Relaxed structures: ZrTiSi2

Hydrostatic pressure was applied to ZrTiSi2. The atoms and the lattice relaxed at each pressure.

ZrTiSi2 (Pmm2), unstable to distortion according to a learned potential, relaxed in r2SCAN (VASP):
{"group": "Pmm2", "cell": {"a": 3.737, "b": 7.571, "c": 9.328}, "sites": [["Si", "2g", 0, 0.2517, 0.234], ["Si", "2g", 0, 0.2601, 0.7874], ["Si", "2h", 0.5, 0.2565, 0.0181], ["Si", "2h", 0.5, 0.2634, 0.5543], ["Ti", "1a", 0, 0, 0.0071], ["Ti", "1b", 0, 0.5, 0.0307], ["Ti", "1b", 0, 0.5, 0.5604], ["Ti", "1d", 0.5, 0.5, 0.799], ["Zr", "1a", 0, 0, 0.5056], ["Zr", "1c", 0.5, 0, 0.2462], ["Zr", "1c", 0.5, 0, 0.7692], ["Zr", "1d", 0.5, 0.5, 0.3001]]}

ZrTiSi2 (Pmm2), unstable to distortion according to a learned potential, relaxed in PBEsol (VASP):
{"group": "Pmm2", "cell": {"a": 3.746, "b": 7.685, "c": 8.809}, "sites": [["Si", "2g", 0, 0.2514, 0.26], ["Si", "2g", 0, 0.2615, 0.7795], ["Si", "2h", 0.5, 0.2548, 0.0195], ["Si", "2h", 0.5, 0.262, 0.5365], ["Ti", "1a", 0, 0, 0.0191], ["Ti", "1b", 0, 0.5, 0.0237], ["Ti", "1b", 0, 0.5, 0.5405], ["Ti", "1d", 0.5, 0.5, 0.7863], ["Zr", "1a", 0, 0, 0.5228], ["Zr", "1c", 0.5, 0, 0.2625], ["Zr", "1c", 0.5, 0, 0.7801], ["Zr", "1d", 0.5, 0.5, 0.28]]}

ZrTiSi2 (Pmm2), at 3 GPa, relaxed in r2SCAN (VASP):
{"group": "Pmm2", "cell": {"a": 3.722, "b": 7.549, "c": 9.157}, "sites": [["Si", "2g", 0, 0.2517, 0.2367], ["Si", "2g", 0, 0.2599, 0.785], ["Si", "2h", 0.5, 0.2568, 0.0187], ["Si", "2h", 0.5, 0.2635, 0.554], ["Ti", "1a", 0, 0, 0.0071], ["Ti", "1b", 0, 0.5, 0.0306], ["Ti", "1b", 0, 0.5, 0.5586], ["Ti", "1d", 0.5, 0.5, 0.7986], ["Zr", "1a", 0, 0, 0.506], ["Zr", "1c", 0.5, 0, 0.2469], ["Zr", "1c", 0.5, 0, 0.7699], ["Zr", "1d", 0.5, 0.5, 0.2996]]}

ZrTiSi2 (Pmm2), at 3 GPa, relaxed in PBEsol (VASP):
{"group": "Pmm2", "cell": {"a": 3.726, "b": 7.666, "c": 8.677}, "sites": [["Si", "2g", 0, 0.2518, 0.2625], ["Si", "2g", 0, 0.2613, 0.7795], ["Si", "2h", 0.5, 0.2549, 0.02], ["Si", "2h", 0.5, 0.2617, 0.5353], ["Ti", "1a", 0, 0, 0.0199], ["Ti", "1b", 0, 0.5, 0.0222], ["Ti", "1b", 0, 0.5, 0.5385], ["Ti", "1d", 0.5, 0.5, 0.7845], ["Zr", "1a", 0, 0, 0.5237], ["Zr", "1c", 0.5, 0, 0.2637], ["Zr", "1c", 0.5, 0, 0.7808], ["Zr", "1d", 0.5, 0.5, 0.2782]]}

ZrTiSi2 (Pmm2), at 6 GPa, relaxed in r2SCAN (VASP):
{"group": "Pmm2", "cell": {"a": 3.714, "b": 7.539, "c": 8.97}, "sites": [["Si", "2g", 0, 0.2515, 0.2407], ["Si", "2g", 0, 0.2599, 0.7833], ["Si", "2h", 0.5, 0.2568, 0.0193], ["Si", "2h", 0.5, 0.2633, 0.5517], ["Ti", "1a", 0, 0, 0.0078], ["Ti", "1b", 0, 0.5, 0.0304], ["Ti", "1b", 0, 0.5, 0.5561], ["Ti", "1d", 0.5, 0.5, 0.7974], ["Zr", "1a", 0, 0, 0.5073], ["Zr", "1c", 0.5, 0, 0.2486], ["Zr", "1c", 0.5, 0, 0.7709], ["Zr", "1d", 0.5, 0.5, 0.2978]]}

ZrTiSi2 (Pmm2), at 6 GPa, relaxed in PBEsol (VASP):
{"group": "Pmm2", "cell": {"a": 3.709, "b": 7.641, "c": 8.563}, "sites": [["Si", "2g", 0, 0.2521, 0.2646], ["Si", "2g", 0, 0.2612, 0.7797], ["Si", "2h", 0.5, 0.2549, 0.0201], ["Si", "2h", 0.5, 0.2615, 0.5344], ["Ti", "1a", 0, 0, 0.0204], ["Ti", "1b", 0, 0.5, 0.0211], ["Ti", "1b", 0, 0.5, 0.5372], ["Ti", "1d", 0.5, 0.5, 0.7832], ["Zr", "1a", 0, 0, 0.5243], ["Zr", "1c", 0.5, 0, 0.2642], ["Zr", "1c", 0.5, 0, 0.7811], ["Zr", "1d", 0.5, 0.5, 0.2768]]}

ZrTiSi2 (Pmm2), at 9 GPa, relaxed in r2SCAN (VASP):
{"group": "Pmm2", "cell": {"a": 3.712, "b": 7.646, "c": 8.578}, "sites": [["Si", "2g", 0, 0.252, 0.2613], ["Si", "2g", 0, 0.261, 0.7795], ["Si", "2h", 0.5, 0.255, 0.0201], ["Si", "2h", 0.5, 0.2615, 0.5364], ["Ti", "1a", 0, 0, 0.0203], ["Ti", "1b", 0, 0.5, 0.0218], ["Ti", "1b", 0, 0.5, 0.5379], ["Ti", "1d", 0.5, 0.5, 0.784], ["Zr", "1a", 0, 0, 0.5241], ["Zr", "1c", 0.5, 0, 0.2643], ["Zr", "1c", 0.5, 0, 0.7811], ["Zr", "1d", 0.5, 0.5, 0.278]]}

ZrTiSi2 (Pmm2), at 9 GPa, relaxed in PBEsol (VASP):
{"group": "Pmm2", "cell": {"a": 3.697, "b": 7.619, "c": 8.452}, "sites": [["Si", "2g", 0, 0.2524, 0.2658], ["Si", "2g", 0, 0.2611, 0.7797], ["Si", "2h", 0.5, 0.255, 0.0201], ["Si", "2h", 0.5, 0.2613, 0.534], ["Ti", "1a", 0, 0, 0.0207], ["Ti", "1b", 0, 0.5, 0.0206], ["Ti", "1b", 0, 0.5, 0.5363], ["Ti", "1d", 0.5, 0.5, 0.7823], ["Zr", "1a", 0, 0, 0.5248], ["Zr", "1c", 0.5, 0, 0.2646], ["Zr", "1c", 0.5, 0, 0.7816], ["Zr", "1d", 0.5, 0.5, 0.2761]]}
